Relaxed structures: CdPd17Te12

A second Cd atom was put on Pd sites at different distances from the first, in Cd-doped Pd3Te2. All runs used one cell of 30 atoms, in which the atoms and the lattice relaxed.

CdPd17Te12 (Amm2), relaxed in r2SCAN:
{"group": "Amm2", "cell": {"a": 7.983, "b": 11.822, "c": 12.828}, "sites": [["Cd", "2a", 0, 0, 0.8118], ["Pd", "2b", 0.5, 0, 0.8666], ["Pd", "4c", 0.1809, 0, 0.9996], ["Pd", "4c", 0.3187, 0, 0.6724], ["Pd", "4d", 0, 0.1705, 0.2973], ["Pd", "4e", 0.5, 0.156, 0.3687], ["Pd", "8f", 0.1823, 0.1691, 0.4939], ["Pd", "8f", 0.3194, 0.1653, 0.1703], ["Te", "2a", 0, 0, 0.5839], ["Te", "2b", 0.5, 0, 0.0734], ["Te", "4c", 0.2461, 0, 0.3297], ["Te", "4d", 0, 0.1672, 0.0907], ["Te", "4e", 0.5, 0.1647, 0.5771], ["Te", "8f", 0.2635, 0.1764, 0.8341]]}

CdPd17Te12 (Amm2), relaxed in PBEsol:
{"group": "Amm2", "cell": {"a": 7.913, "b": 11.759, "c": 12.569}, "sites": [["Cd", "2a", 0, 0, 0.8112], ["Pd", "2b", 0.5, 0, 0.8649], ["Pd", "4c", 0.1835, 0, 0.9997], ["Pd", "4c", 0.3139, 0, 0.6709], ["Pd", "4d", 0, 0.1717, 0.2994], ["Pd", "4e", 0.5, 0.1552, 0.3676], ["Pd", "8f", 0.1851, 0.169, 0.496], ["Pd", "8f", 0.317, 0.1653, 0.1688], ["Te", "2a", 0, 0, 0.5815], ["Te", "2b", 0.5, 0, 0.0743], ["Te", "4c", 0.2444, 0, 0.3295], ["Te", "4d", 0, 0.1671, 0.0902], ["Te", "4e", 0.5, 0.1645, 0.5781], ["Te", "8f", 0.2649, 0.1761, 0.8345]]}

CdPd8Te6 (Cm), close pair, relaxed in r2SCAN:
{"group": "Cm", "cell": {"a": 13.0, "b": 11.921, "c": 7.958, "beta": 90.45}, "sites": [["Cd", "2a", 0.0023, 0, 0.0455], ["Cd", "2a", 0.2063, 0, 0.2467], ["Pd", "2a", 0.0145, 0, 0.3924], ["Pd", "2a", 0.1269, 0, 0.7512], ["Pd", "2a", 0.3207, 0, 0.9308], ["Pd", "2a", 0.3267, 0, 0.5666], ["Pd", "4b", 0.0068, 0.3353, 0.4419], ["Pd", "4b", 0.0104, 0.3253, 0.0737], ["Pd", "4b", 0.1285, 0.3464, 0.7535], ["Pd", "4b", 0.2011, 0.3306, 0.2562], ["Pd", "4b", 0.3197, 0.3207, 0.575], ["Pd", "4b", 0.3325, 0.3415, 0.9303], ["Te", "2a", 0.1659, 0.5, 0.4996], ["Te", "2a", 0.1774, 0.5, 0.0076], ["Te", "2a", 0.4188, 0.5, 0.7133], ["Te", "2a", 0.4253, 0, 0.2444], ["Te", "4b", 0.1586, 0.1699, 0.5131], ["Te", "4b", 0.1727, 0.1824, 0.9863], ["Te", "4b", 0.4051, 0.3245, 0.2629], ["Te", "4b", 0.4221, 0.1626, 0.7582]]}

CdPd8Te6 (Cm), close pair, relaxed in PBEsol:
{"group": "Cm", "cell": {"a": 12.768, "b": 11.855, "c": 7.87, "beta": 90.63}, "sites": [["Cd", "2a", 0.0028, 0, 0.0447], ["Cd", "2a", 0.2058, 0, 0.2452], ["Pd", "2a", 0.0143, 0, 0.3951], ["Pd", "2a", 0.1283, 0, 0.7499], ["Pd", "2a", 0.3213, 0, 0.9336], ["Pd", "2a", 0.3279, 0, 0.5606], ["Pd", "4b", 0.0045, 0.3356, 0.4446], ["Pd", "4b", 0.0087, 0.3234, 0.0714], ["Pd", "4b", 0.1292, 0.3486, 0.7543], ["Pd", "4b", 0.1993, 0.3292, 0.2567], ["Pd", "4b", 0.3197, 0.3195, 0.5746], ["Pd", "4b", 0.335, 0.3415, 0.933], ["Te", "2a", 0.1666, 0.5, 0.4981], ["Te", "2a", 0.1787, 0.5, 0.0104], ["Te", "2a", 0.4183, 0.5, 0.71], ["Te", "2a", 0.4275, 0, 0.2428], ["Te", "4b", 0.1576, 0.1703, 0.5145], ["Te", "4b", 0.1737, 0.1833, 0.9833], ["Te", "4b", 0.4052, 0.325, 0.2641], ["Te", "4b", 0.4212, 0.1619, 0.7585]]}

CdPd8Te6 (Pm), middle pair, relaxed in r2SCAN:
{"group": "Pm", "cell": {"a": 8.772, "b": 8.016, "c": 8.774, "beta": 94.17}, "sites": [["Cd", "1a", 0.1466, 0, 0.1936], ["Cd", "1a", 0.4731, 0, 0.52], ["Pd", "1a", 0.7964, 0, 0.8699], ["Pd", "1b", 0.192, 0.5, 0.1234], ["Pd", "1b", 0.5432, 0.5, 0.4744], ["Pd", "1b", 0.8692, 0.5, 0.7976], ["Pd", "2c", 0.0032, 0.3193, 0.3273], ["Pd", "2c", 0.3352, 0.1819, 0.0061], ["Pd", "2c", 0.3392, 0.3193, 0.6631], ["Pd", "2c", 0.661, 0.1819, 0.3318], ["Pd", "2c", 0.6692, 0.3209, 0.9974], ["Pd", "2c", 0.9921, 0.1828, 0.6749], ["Te", "1a", 0.2491, 0, 0.7518], ["Te", "1a", 0.5916, 0, 0.0752], ["Te", "1a", 0.9152, 0, 0.4179], ["Te", "1b", 0.0785, 0.5, 0.5881], ["Te", "1b", 0.4063, 0.5, 0.922], ["Te", "1b", 0.7445, 0.5, 0.2602], ["Te", "2c", 0.3361, 0.2742, 0.3305], ["Te", "2c", 0.6729, 0.2603, 0.6781], ["Te", "2c", 0.9883, 0.2601, 0.9939]]}

CdPd8Te6 (Pm), middle pair, relaxed in PBEsol:
{"group": "Pm", "cell": {"a": 8.661, "b": 7.928, "c": 8.665, "beta": 93.2}, "sites": [["Cd", "1a", 0.1476, 0, 0.1956], ["Cd", "1a", 0.4712, 0, 0.5188], ["Pd", "1a", 0.7989, 0, 0.8675], ["Pd", "1b", 0.1905, 0.5, 0.1245], ["Pd", "1b", 0.5422, 0.5, 0.4758], ["Pd", "1b", 0.8683, 0.5, 0.7983], ["Pd", "2c", 0.0024, 0.3145, 0.3289], ["Pd", "2c", 0.3352, 0.1846, 0.0048], ["Pd", "2c", 0.3382, 0.3145, 0.6643], ["Pd", "2c", 0.662, 0.1847, 0.3312], ["Pd", "2c", 0.6677, 0.3189, 0.9989], ["Pd", "2c", 0.9946, 0.186, 0.6723], ["Te", "1a", 0.2466, 0, 0.7541], ["Te", "1a", 0.5911, 0, 0.0755], ["Te", "1a", 0.9126, 0, 0.4203], ["Te", "1b", 0.0802, 0.5, 0.5867], ["Te", "1b", 0.4074, 0.5, 0.9204], ["Te", "1b", 0.7463, 0.5, 0.2591], ["Te", "2c", 0.3368, 0.2768, 0.3298], ["Te", "2c", 0.6727, 0.2598, 0.6777], ["Te", "2c", 0.989, 0.2597, 0.9938]]}

CdPd8Te6 (P1), far pair, relaxed in r2SCAN:
30
Lattice="0.0043 -0.0702 7.9658 5.9614 6.4757 -0.0544 -5.9973 6.5088 -0.0614" pbc="T T T"
Te 1.927 6.486 -0.049
Pd -1.907 2.127 0.461
Pd 1.815 2.159 0.454
Pd 0.024 8.461 0.722
Te -2.112 9.852 1.71
Cd -4.026 6.248 1.82
Pd 3.989 5.989 1.869
Te 2.085 9.789 1.866
Te -0.01 3.283 2.049
Pd -0.055 5.936 2.009
Pd 3.968 8.437 3.312
Pd -3.908 8.589 3.286
Cd -0.098 8.507 3.481
Te 2.063 6.298 3.917
Te 5.845 6.344 3.976
Te -2.087 6.338 4.083
Pd -1.982 10.768 4.356
Pd 0.029 4.406 4.549
Pd -4.047 4.364 4.587
Te 1.974 3.043 5.885
Te -1.981 3.12 5.892
Pd 3.867 6.926 5.875
Pd 0.077 6.977 5.883
Pd -4.058 6.895 5.955
Te 0.018 9.69 6.127
Pd 3.827 4.431 7.263
Pd 0.041 4.337 7.406
Pd -3.8 4.444 7.438
Te -1.744 6.422 7.844
Te 5.791 6.505 7.771

CdPd8Te6 (P1), far pair, relaxed in PBEsol:
30
Lattice="0.0026 -0.0734 7.8798 5.915 6.3544 -0.0588 -5.9642 6.3994 -0.063" pbc="T T T"
Te 1.896 6.374 -0.038
Pd -1.898 2.106 0.434
Pd 1.86 2.118 0.426
Pd 0.025 8.322 0.698
Te -2.081 9.68 1.702
Pd 3.981 5.901 1.843
Cd -4.029 6.132 1.812
Te 2.078 9.599 1.836
Te 0.004 3.209 2
Pd -0.088 5.843 1.988
Pd 3.941 8.305 3.292
Pd -3.871 8.442 3.262
Cd -0.073 8.385 3.463
Te 2.043 6.168 3.856
Te -2.058 6.221 4.036
Te 5.8 6.233 3.951
Pd -1.98 10.565 4.308
Pd 1.867 10.609 4.427
Pd 0.01 4.304 4.473
Te 1.942 2.994 5.808
Te -1.987 3.078 5.825
Pd 0.064 6.834 5.823
Pd 3.812 6.787 5.81
Pd -4.032 6.758 5.871
Te -0.008 9.524 6.097
Pd 3.759 4.334 7.209
Pd 0.025 4.236 7.34
Pd -3.792 4.367 7.357
Te -1.78 6.328 7.739
Te 5.75 6.367 7.664
